Cubic YAuCuIn from first principles

The starting structure is a calculated one from the Open Quantum Materials Database.

How was it computed?
Structure relaxed by r2SCAN in our DFT code. Also run on that structure: the hybrid HSE06 (our DFT code). Relaxed separately: PBEsol (our DFT code) and the machine-learned potential PET-MAD-S 1.6.

Computing times, on virtual CPUs of a shared AMD EPYC server
Method | k-points | One run
r2SCAN (our DFT code) | 10×10×10 | 38 s on 1 CPU
r2SCAN (VASP) | 10×10×10 | not given
PBEsol (our DFT code) | 10×10×10 | 23 s on 1 CPU
r2SCAN+SOC (our DFT code) | 10×10×10 | 59 s on 1 CPU
rMS-RPBEl (VASP) | 10×10×10 | not given
HSE06 (our DFT code) | 10×10×10 | 33 s on 8 CPUs
PET-MAD-S 1.6 | n/a | under 1 s on 1 CPU
One run is the wall time to compute the 4-atom cell from scratch, at fixed geometry with those k-points, plus any analysis of its bands, orbitals and charges, which differs between methods.

The Fermi velocity is from interpolated bands, which at times puts it 10 to 20% too low. HSE06 tends to make a metal's bands too wide and its moments too large, so a GGA is often nearer to measurement. The density of states is a broadened average over interpolated bands, and can be 20% or more from the value at the Fermi level itself.

Where are the atoms?
The crystal is cubic (F-43m). Its primitive cell in POSCAR format:
YAuCuIn
1.0
0 3.3957 3.3957
3.3957 0 3.3957
3.3957 3.3957 0
Cu Y In Au
1 1 1 1
Direct
0.75 0.75 0.75
0 0 0
0.5 0.5 0.5
0.25 0.25 0.25

What is known of its stability?
At 0 K, PBEsol finds no imaginary vibration at the zone centre.

What does the calculation predict?
Property | r2SCAN | HSE06 | PBEsol | PET-MAD-S 1.6
Formation energy (eV/atom) | −0.562 | n/a | −0.532 | −0.556
Volume per atom (Å³) | 19.58 | n/a | 19.06 | 19.73
Bulk modulus (GPa) | n/a | n/a | 103 | 80
Density of states at E_F (states/eV per atom) | 0.36 | 0.29 | 0.37 | n/a
Shear modulus (GPa) | n/a | n/a | 29 | 23
Debye temperature from elasticity (K) | n/a | n/a | 214 | 190
Highest phonon at Γ (cm⁻¹) | n/a | n/a | 170 | 158
Mean Fermi velocity (10⁵ m/s) | 7.5 | 8.3 | 7.1 | n/a

It has no band gap in r2SCAN. It has none in HSE06 either.